Ga4B3P7 (Cm)

The starting structure is that of GaP (F-43m), with 3/7 of the Ga replaced by B in one ordered arrangement.

The geometry is from PBE (VASP, 520 eV cutoff) under symmetry constraints. Single-point runs followed with the hybrid HSE06@PBE (GPAW). Values from the machine-learned potential PET-OMAD-S follow a separate relaxation.

Computing times, on virtual CPUs of a shared server
Method | k-points | One run
PBE (VASP) | 7×7×3 | not given
GLLB-SC (GPAW) | 7×7×3 | 4.3 min on 2 CPUs
HSE06@PBE (GPAW) | 4×4×2 | 8.2 min on 2 CPUs
PET-OMAD-S | n/a | under 1 s on 1 CPU
One run is the wall time to compute the 14-atom cell from scratch, at fixed geometry with those k-points, plus any analysis of its bands, orbitals and charges, which differs between methods.

The HSE06@PBE k-mesh misses a band edge, which was reached by a step of 0.11 eV along the PBE bands. The formation energy's elemental references include orthorhombic P. In PBE, the conduction edge lies off the points of symmetry and was only roughly located, which at times puts the electron mass 10% or more off.

The crystal is monoclinic (Cm). Its primitive cell in extended XYZ format, in Å:
14
Lattice="0 -3.5656 0 3.0263 1.7828 7.3248 -8.8281 0 -0.0006" pbc="T T T"
B -2.956 0 2.268
B -3.034 -1.783 5.065
B -5.685 0 4.104
P -2.353 0 5.932
P -4.939 0 2.245
P -5.035 -1.783 4.996
P -8.055 -1.783 1.051
P 1.138 0 4.276
P -2.391 0 0.352
P -2.337 -1.783 3.199
Ga 2.953 -1.783 7.221
Ga 0.054 -1.783 3.245
Ga -0.013 0 6.343
Ga -5.752 -1.783 0.973

Band gap (eV): PBE gives 0.65, HSE06@PBE gives 1.39
Formation energy (eV/atom): PBE gives −0.251, PET-OMAD-S gives −0.267
Volume per atom (Å³): PBE gives 16.47, PET-OMAD-S gives 15.94
Bulk modulus (GPa): PET-OMAD-S gives 106
Harmonic-mean electron mass (m_e): PBE gives 0.342

In PBE the gap is indirect; the valence edge is mainly P p.

At 0 K, PET-OMAD-S finds no imaginary vibration in a supercell of 28 atoms.